Relaxed structures: RuIn3

Biaxial strain was applied to RuIn3 in the (110) plane. Positive strain is tensile. The atoms and the rest of the lattice relaxed, so that the only stress is the imposed one.

RuIn3 (P42/mnm), -2.4% biaxial strain in the (110) plane, relaxed in r2SCAN:
{"group": "Cmmm", "cell": {"a": 9.692, "b": 10.105, "c": 7.123}, "sites": [["In", "4e", 0.25, 0.25, 0], ["In", "4f", 0.25, 0.25, 0.5], ["In", "8n", 0, 0.3463, 0.2604], ["In", "8o", 0.1556, 0, 0.2362], ["Ru", "4h", 0.1551, 0.5, 0.5], ["Ru", "4i", 0, 0.1547, 0]]}

RuIn3 (P42/mnm), -2.4% biaxial strain in the (110) plane, relaxed in PBEsol:
{"group": "Cmmm", "cell": {"a": 9.638, "b": 10.058, "c": 7.062}, "sites": [["In", "4e", 0.25, 0.25, 0], ["In", "4f", 0.25, 0.25, 0.5], ["In", "8n", 0, 0.3452, 0.2592], ["In", "8o", 0.1565, 0, 0.2372], ["Ru", "4h", 0.153, 0.5, 0.5], ["Ru", "4i", 0, 0.1527, 0]]}

RuIn3 (P42/mnm), -1.2% biaxial strain in the (110) plane, relaxed in r2SCAN:
{"group": "Cmmm", "cell": {"a": 9.811, "b": 10.015, "c": 7.21}, "sites": [["In", "4e", 0.25, 0.25, 0], ["In", "4f", 0.25, 0.25, 0.5], ["In", "8n", 0, 0.3455, 0.2621], ["In", "8o", 0.1554, 0, 0.2364], ["Ru", "4h", 0.1556, 0.5, 0.5], ["Ru", "4i", 0, 0.1554, 0]]}

RuIn3 (P42/mnm), -1.2% biaxial strain in the (110) plane, relaxed in PBEsol:
{"group": "Cmmm", "cell": {"a": 9.757, "b": 9.961, "c": 7.149}, "sites": [["In", "4e", 0.25, 0.25, 0], ["In", "4f", 0.25, 0.25, 0.5], ["In", "8n", 0, 0.3444, 0.2611], ["In", "8o", 0.1563, 0, 0.2373], ["Ru", "4h", 0.1535, 0.5, 0.5], ["Ru", "4i", 0, 0.1534, 0]]}

RuIn3 (P42/mnm), +1.2% biaxial strain in the (110) plane, relaxed in r2SCAN:
{"group": "Cmmm", "cell": {"a": 9.853, "b": 10.05, "c": 7.386}, "sites": [["In", "4e", 0.25, 0.25, 0], ["In", "4f", 0.25, 0.25, 0.5], ["In", "8n", 0, 0.155, 0.2364], ["In", "8o", 0.1559, 0.5, 0.265], ["Ru", "4g", 0.1566, 0, 0], ["Ru", "4j", 0, 0.3438, 0.5]]}

RuIn3 (P42/mnm), +1.2% biaxial strain in the (110) plane, relaxed in PBEsol:
{"group": "Cmmm", "cell": {"a": 9.795, "b": 9.994, "c": 7.322}, "sites": [["In", "4e", 0.25, 0.25, 0], ["In", "4f", 0.25, 0.25, 0.5], ["In", "8n", 0, 0.1562, 0.2372], ["In", "8o", 0.157, 0.5, 0.2642], ["Ru", "4g", 0.1545, 0, 0], ["Ru", "4j", 0, 0.3459, 0.5]]}

RuIn3 (P42/mnm), +2.4% biaxial strain in the (110) plane, relaxed in r2SCAN:
{"group": "Cmmm", "cell": {"a": 9.78, "b": 10.169, "c": 7.473}, "sites": [["In", "4e", 0.25, 0.25, 0], ["In", "4f", 0.25, 0.25, 0.5], ["In", "8n", 0, 0.1549, 0.2362], ["In", "8o", 0.1566, 0.5, 0.2664], ["Ru", "4g", 0.1572, 0, 0], ["Ru", "4j", 0, 0.3438, 0.5]]}

RuIn3 (P42/mnm), +2.4% biaxial strain in the (110) plane, relaxed in PBEsol:
{"group": "Cmmm", "cell": {"a": 9.72, "b": 10.112, "c": 7.409}, "sites": [["In", "4e", 0.25, 0.25, 0], ["In", "4f", 0.25, 0.25, 0.5], ["In", "8n", 0, 0.1562, 0.2369], ["In", "8o", 0.1577, 0.5, 0.2656], ["Ru", "4g", 0.155, 0, 0], ["Ru", "4j", 0, 0.3458, 0.5]]}

RuIn3 (P42/mnm), +2.4% biaxial strain in the (110) plane, other dimensions held, relaxed in r2SCAN:
{"group": "Cmmm", "cell": {"a": 9.931, "b": 10.169, "c": 7.473}, "sites": [["In", "4e", 0.25, 0.25, 0], ["In", "4f", 0.25, 0.25, 0.5], ["In", "8n", 0, 0.1547, 0.2354], ["In", "8o", 0.1558, 0.5, 0.2661], ["Ru", "4g", 0.1575, 0, 0], ["Ru", "4j", 0, 0.343, 0.5]]}

RuIn3 (P42/mnm), +2.4% biaxial strain in the (110) plane, other dimensions held, relaxed in PBEsol:
{"group": "Cmmm", "cell": {"a": 9.875, "b": 10.112, "c": 7.409}, "sites": [["In", "4e", 0.25, 0.25, 0], ["In", "4f", 0.25, 0.25, 0.5], ["In", "8n", 0, 0.1559, 0.2362], ["In", "8o", 0.1569, 0.5, 0.2654], ["Ru", "4g", 0.1553, 0, 0], ["Ru", "4j", 0, 0.3451, 0.5]]}
